Relaxed structures: Co4SiGe3

Biaxial strain was applied to Co4SiGe3 in the (0001) plane. Positive strain is tensile. Indices refer to the conventional cell of the ordered crystal (R3). On the cubic axes of the simpler crystal in which Si and Ge aren't told apart, (0001) is of the type {111}. The atoms and the rest of the lattice relaxed, so that the only stress is the imposed one.

Co4SiGe3 (R3), -1% biaxial strain in the (0001) plane, relaxed in PBEsol (VASP):
{"group": "R3", "cell": {"a": 6.351, "c": 7.855}, "sites": [["Co", "3a", 0, 0, 0.1365], ["Co", "9b", 0.0244, 0.764, 0.6215], ["Ge", "9b", 0.1041, 0.3926, 0.0528], ["Si", "3a", 0, 0, 0.8406]]}

Co4SiGe3 (R3), +1% biaxial strain in the (0001) plane, relaxed in PBEsol (VASP):
{"group": "R3", "cell": {"a": 6.479, "c": 7.742}, "sites": [["Co", "3a", 0, 0, 0.8655], ["Co", "9b", 0.095, 0.6889, 0.0435], ["Ge", "9b", 0.0456, 0.2747, 0.6143], ["Si", "3a", 0, 0, 0.1611]]}

Co4SiGe3 (R3), +2% biaxial strain in the (0001) plane, relaxed in PBEsol (VASP):
{"group": "R3", "cell": {"a": 6.543, "c": 7.692}, "sites": [["Co", "3a", 0, 0, 0.8663], ["Co", "9b", 0.0937, 0.6877, 0.0427], ["Ge", "9b", 0.0461, 0.275, 0.6144], ["Si", "3a", 0, 0, 0.1622]]}

Co4SiGe3 (R3), +2% biaxial strain in the (0001) plane, relaxed in r2SCAN (GPAW):
{"group": "R3", "cell": {"a": 6.559, "c": 7.715}, "sites": [["Co", "3a", 0, 0, 0.8672], ["Co", "9b", 0.0931, 0.6862, 0.0424], ["Ge", "9b", 0.0464, 0.2754, 0.6144], ["Si", "3a", 0, 0, 0.1623]]}

Co4SiGe3 (R3), +2% biaxial strain in the (0001) plane, other dimensions held, relaxed in PBEsol (VASP):
{"group": "R3", "cell": {"a": 6.543, "c": 7.796}, "sites": [["Co", "3a", 0, 0, 0.8682], ["Co", "9b", 0.0935, 0.6858, 0.0425], ["Ge", "9b", 0.0466, 0.2753, 0.6141], ["Si", "3a", 0, 0, 0.1621]]}
